Crystal record: LuScSi2O7 (C2)

The starting structure is that of Sc2Si2O7 (C2/m), with 1/2 of the Sc replaced by Lu in one ordered arrangement.

How was it computed?
The DFT code relaxed the cell in PBE, with the DFT code's soft PAW datasets, plane waves to 420 eV, Gaussian smearing of 0.02 eV. That geometry also served for the hybrid HSE06. A copy was also relaxed with the machine-learned potential MACE-MPA-0 and r2SCAN.

Computing times, on virtual CPUs of a shared Intel Xeon (Granite Rapids) server
Method | k-points | One run
PBE | 5×5×5 | 1.8 min on 1 CPU
r2SCAN | 5×5×5 | 57 s on 1 CPU
HSE06 | 3×3×3 | 3.2 min on 1 CPU
MACE-MPA-0 | n/a | under 1 s on 1 CPU
One run is the wall time to compute the 11-atom cell from scratch, at fixed geometry with those k-points, plus any analysis of its bands, orbitals and charges, which differs between methods.

Where are the atoms?
Monoclinic, C2 (No. 5), with a = 6.685 Å, b = 8.732 Å, c = 4.740 Å, β = 102.2°
O 4c (0.249, 0.849, 0.210), 4c (0.221, 0.158, 0.221), 2b (0, 0.973, 1/2), 4c (0.112, 0.502, 0.282)
Si 4c (0.279, 0.499, 0.590)
Sc 2a (0, 0.314, 0)
Lu 2a (0, 0.697, 0)

Lu has 6 O at 2.20 to 2.35 Å; Sc has 6 O at 2.12 to 2.15 Å; Si has 4 O at 1.64 to 1.65 Å.

What does the calculation predict?
Property | Method and value
Band gap (eV) | PBE gives 4.64, HSE06 gives 6.60, r2SCAN gives 5.27
Formation energy (eV/atom) | PBE gives −3.168, MACE-MPA-0 gives −3.395, r2SCAN gives −3.468
Volume per atom (Å³) | PBE gives 12.29, MACE-MPA-0 gives 12.26, r2SCAN gives 11.97
Bulk modulus (GPa) | PBE gives 149, MACE-MPA-0 gives 153
Harmonic-mean electron mass (m_e) | PBE gives 2.324, r2SCAN gives 2.171
Harmonic-mean hole mass (m_e) | PBE gives 2.98, r2SCAN gives 3.11

In PBE the gap is indirect; the valence edge is mainly O p; the conduction edge is mainly Sc d.

What is known of its stability?
At 0 K, PBE finds no imaginary vibration at the zone centre.